Relaxed structures: Li2GeZrSe4

The amount of P in Li2GeZrSe4 was varied, by putting it in place of one Se atom (next to 2 Ge, 3 Li and 1 Zr) in cells of 32, 16 and 8 atoms. In each cell the atoms and the lattice relaxed.

Li2GeZrSe4 (P2/m), relaxed in PBEsol:
{"group": "P2/m", "cell": {"a": 6.589, "b": 3.843, "c": 6.792, "beta": 109.05}, "sites": [["Ge", "1g", 0.5, 0, 0.5], ["Li", "1a", 0, 0, 0], ["Li", "1f", 0, 0.5, 0.5], ["Se", "2m", 0.2568, 0, 0.7547], ["Se", "2n", 0.2551, 0.5, 0.2436], ["Zr", "1e", 0.5, 0.5, 0]]}

Li2GeZrSe4 (P2/m), relaxed in r2SCAN+rVV10:
{"group": "P2/m", "cell": {"a": 6.649, "b": 3.879, "c": 6.828, "beta": 109.04}, "sites": [["Ge", "1g", 0.5, 0, 0.5], ["Li", "1a", 0, 0, 0], ["Li", "1f", 0, 0.5, 0.5], ["Se", "2m", 0.2573, 0, 0.7563], ["Se", "2n", 0.2556, 0.5, 0.2427], ["Zr", "1e", 0.5, 0.5, 0]]}

Li2GeZrSe4 (P2/m), relaxed in HSE06:
{"group": "P2/m", "cell": {"a": 6.674, "b": 3.89, "c": 6.834, "beta": 108.86}, "sites": [["Ge", "1g", 0.5, 0, 0.5], ["Li", "1a", 0, 0, 0], ["Li", "1f", 0, 0.5, 0.5], ["Se", "2m", 0.2589, 0, 0.7588], ["Se", "2n", 0.2575, 0.5, 0.2425], ["Zr", "1e", 0.5, 0.5, 0]]}

P substituting for Se (next to 2 Ge, 3 Li and 1 Zr) in Li2GeZrSe4 (P2/m), 6.25% P, relaxed in r2SCAN:
32
Lattice="4.4883 0 6.4714 -6.7127 7.7286 -0.0143 -6.7127 -7.7286 -0.0143" pbc="T T T"
Zr -3.347 1.932 -0.002
Zr -10.12 1.932 0.05
P -5.485 -5.796 1.604
Se -2.277 -3.868 1.605
Se -5.521 -1.992 1.561
Se -8.989 0.004 1.591
Se -2.289 -0.003 1.594
Se -5.531 1.932 1.564
Se -2.289 3.867 1.594
Se -5.521 5.856 1.561
Ge -4.551 -7.575 2.996
Ge -4.551 -4.018 2.996
Li -7.822 1.932 3.248
Li -1.038 1.932 3.163
Li -7.852 -1.94 3.275
Li -1.14 -1.924 3.289
Ge -4.454 -0.001 3.288
Ge -4.454 3.865 3.288
Se -3.408 -5.796 4.903
Se -6.634 -3.86 4.883
Se -3.396 -1.884 4.923
Se -6.649 0.003 4.888
Se 0.079 -0.005 4.897
Se -3.419 1.932 4.86
Se -6.649 3.861 4.888
Se -3.396 5.748 4.923
Li -2.272 -3.886 6.437
Zr -5.546 -1.938 6.44
Li -2.195 0.012 6.415
Li -2.195 3.852 6.415
Zr 1.166 -1.927 6.454
Li 4.441 0.021 6.451

P substituting for Se (next to 2 Ge, 3 Li and 1 Zr) in Li2GeZrSe4 (P2/m), 6.25% P, relaxed in PBEsol:
32
Lattice="4.3973 0 6.3978 -6.5943 7.6224 -0.0019 -6.5943 -7.6224 -0.0019" pbc="T T T"
Li -6.606 -7.581 0.009
Li -6.606 -3.853 0.009
Zr -3.298 1.906 0.004
Zr -9.949 1.906 0.07
P -5.415 -5.717 1.601
Se -2.221 -3.808 1.602
Se -5.448 -1.936 1.56
Se -8.815 -0.003 1.6
Se -2.24 0.002 1.595
Se -5.455 1.906 1.571
Se -2.24 3.809 1.595
Se -5.448 5.747 1.56
Ge -4.467 -7.484 3.024
Ge -4.467 -3.95 3.024
Li -1.029 1.906 3.145
Li -7.705 -1.908 3.235
Li -1.11 -1.903 3.237
Ge -4.385 -0.005 3.244
Li -7.689 1.906 3.22
Ge -4.385 3.816 3.244
Se -3.348 -5.717 4.834
Se -6.539 -3.808 4.823
Se -3.34 -1.903 4.848
Se -6.554 0.002 4.834
Se 0.055 -0.003 4.825
Se -3.347 1.906 4.825
Se -6.554 3.81 4.834
Se -3.34 5.714 4.848
Zr -5.464 -1.911 6.388
Zr 1.13 -1.901 6.389
Li -2.19 -0.003 6.355
Li -2.19 3.814 6.355

P substituting for Se (next to 2 Ge, 3 Li and 1 Zr) in Li2GeZrSe4 (P2/m), 12.5% P, relaxed in r2SCAN:
16
Lattice="-6.7051 3.8355 -0.0432 -6.7051 -3.8355 -0.0432 4.5113 0 6.467" pbc="T T T"
Zr -9.999 1.918 -0.001
P -5.444 -1.918 1.605
Se -8.959 -0.025 1.577
Se -2.253 0.025 1.621
Se -5.522 1.918 1.562
Ge -4.549 -3.708 3.024
Ge -4.549 -0.128 3.024
Li -1.076 1.918 3.244
Li -1.094 -1.918 3.292
Se -3.375 -1.918 4.833
Se -6.599 0.004 4.864
Se 0.107 -0.004 4.908
Se -3.377 1.918 4.872
Li -2.247 0.022 6.345
Li -2.247 3.813 6.345
Zr -5.498 -1.918 6.396

P substituting for Se (next to 2 Ge, 3 Li and 1 Zr) in Li2GeZrSe4 (P2/m), 12.5% P, relaxed in PBEsol:
16
Lattice="-6.5935 3.7771 -0.018 -6.5935 -3.7771 -0.018 4.4124 0 6.3827" pbc="T T T"
Zr -3.274 -1.889 0.062
P -5.387 -1.889 1.603
Se -8.8 -0.025 1.605
Se -2.207 0.025 1.623
Se -5.463 1.889 1.555
Ge -4.468 -3.673 3.042
Ge -4.468 -0.104 3.042
Li -7.633 -1.889 3.178
Li -1.088 -1.889 3.233
Se -3.326 -1.889 4.783
Se -6.525 0.005 4.809
Se 0.069 -0.005 4.827
Se -3.349 1.889 4.797
Li -2.21 0 6.323
Li 4.383 0 6.341
Zr -5.444 -1.889 6.352

P substituting for Se (next to 2 Ge, 3 Li and 1 Zr) in Li2GeZrSe4 (P2/m), 25% P, relaxed in r2SCAN:
8
Lattice="0 -3.7557 0 -6.7374 0 -0.0708 2.1777 0 -6.4026" pbc="T T T"
Zr -1.113 -1.878 -6.399
P -3.293 -1.878 -4.785
Se -0.057 0 -4.757
Ge -2.438 0 -3.527
Li -5.61 -1.878 -3.206
Se -1.202 -1.878 -1.589
Se -4.454 0 -1.534
Li -0.072 0 -0.096

P substituting for Se (next to 2 Ge, 3 Li and 1 Zr) in Li2GeZrSe4 (P2/m), 25% P, relaxed in PBEsol:
8
Lattice="0 -3.6955 0 -6.6228 0 -0.0485 2.1612 0 -6.3361" pbc="T T T"
Zr -1.098 -1.848 -6.302
P -3.251 -1.848 -4.736
Se -0.009 0 -4.695
Ge -2.38 0 -3.43
Li -5.487 -1.848 -3.17
Se -1.189 -1.848 -1.615
Se -4.386 0 -1.536
Li -0.048 0 -0.056

P substituting for Se (next to 2 Ge, 3 Li and 1 Zr) in Li2GeZrSe4 (P2/m), 25% P, relaxed in r2SCAN+rVV10:
8
Lattice="0 -3.7367 0 -6.6862 0 -0.0559 2.175 0 -6.3701" pbc="T T T"
Zr -1.093 -1.868 -6.354
P -3.271 -1.868 -4.759
Se -0.03 0 -4.723
Ge -2.418 0 -3.485
Li -5.562 -1.868 -3.178
Se -1.185 -1.868 -1.593
Se -4.423 0 -1.534
Li -0.063 0 -0.078
